Relaxed structures: P

Biaxial strain was applied to pure P in the (010) plane. Positive strain is tensile. The atoms and the rest of the lattice relaxed, so that the only stress is the imposed one.

P (Cmce), relaxed in PBE+D4 (CP2K):
{"group": "Cmce", "cell": {"a": 3.31, "b": 10.203, "c": 4.184}, "sites": [["P", "8f", 0, 0.106, 0.5728]]}

P (Cmce), +0.8% biaxial strain in the (010) plane, relaxed in PBE+D3(BJ) (GPAW):
{"group": "Cmce", "cell": {"a": 3.354, "b": 10.178, "c": 4.197}, "sites": [["P", "8f", 0, 0.1064, 0.5732]]}

P (Cmce), +0.8% biaxial strain in the (010) plane, relaxed in PBE+D4 (CP2K):
{"group": "Cmce", "cell": {"a": 3.337, "b": 10.201, "c": 4.218}, "sites": [["P", "8f", 0, 0.1057, 0.5745]]}

P (Cmce), +1.6% biaxial strain in the (010) plane, relaxed in PBE+D3(BJ) (GPAW):
{"group": "Cmce", "cell": {"a": 3.38, "b": 10.171, "c": 4.231}, "sites": [["P", "8f", 0, 0.1062, 0.5748]]}

P (Cmce), +1.6% biaxial strain in the (010) plane, relaxed in PBE+D4 (CP2K):
{"group": "Cmce", "cell": {"a": 3.364, "b": 10.196, "c": 4.252}, "sites": [["P", "8f", 0, 0.1054, 0.5761]]}

P (Cmce), +2.4% biaxial strain in the (010) plane, relaxed in PBE+D3(BJ) (GPAW):
{"group": "Cmce", "cell": {"a": 3.407, "b": 10.155, "c": 4.264}, "sites": [["P", "8f", 0, 0.106, 0.5765]]}

P (Cmce), +2.4% biaxial strain in the (010) plane, relaxed in optB86b-vdW (VASP):
{"group": "Cmce", "cell": {"a": 3.409, "b": 10.465, "c": 4.453}, "sites": [["P", "8f", 0, 0.1023, 0.5825]]}

P (Cmce), +2.4% biaxial strain in the (010) plane, relaxed in r2SCAN+D3(BJ) (GPAW):
{"group": "Cmce", "cell": {"a": 3.379, "b": 10.574, "c": 4.543}, "sites": [["P", "8f", 0, 0.0993, 0.5885]]}

P (Cmce), +2.4% biaxial strain in the (010) plane, relaxed in PBE+D4 (CP2K):
{"group": "Cmce", "cell": {"a": 3.39, "b": 10.182, "c": 4.285}, "sites": [["P", "8f", 0, 0.1052, 0.5777]]}

P (Cmce), +2.4% biaxial strain in the (010) plane, other dimensions held, relaxed in PBE+D3(BJ) (GPAW):
{"group": "Cmce", "cell": {"a": 3.407, "b": 10.182, "c": 4.264}, "sites": [["P", "8f", 0, 0.1057, 0.5765]]}

P (Cmce), +2.4% biaxial strain in the (010) plane, other dimensions held, relaxed in PBE+D4 (CP2K):
{"group": "Cmce", "cell": {"a": 3.39, "b": 10.202, "c": 4.285}, "sites": [["P", "8f", 0, 0.105, 0.5777]]}
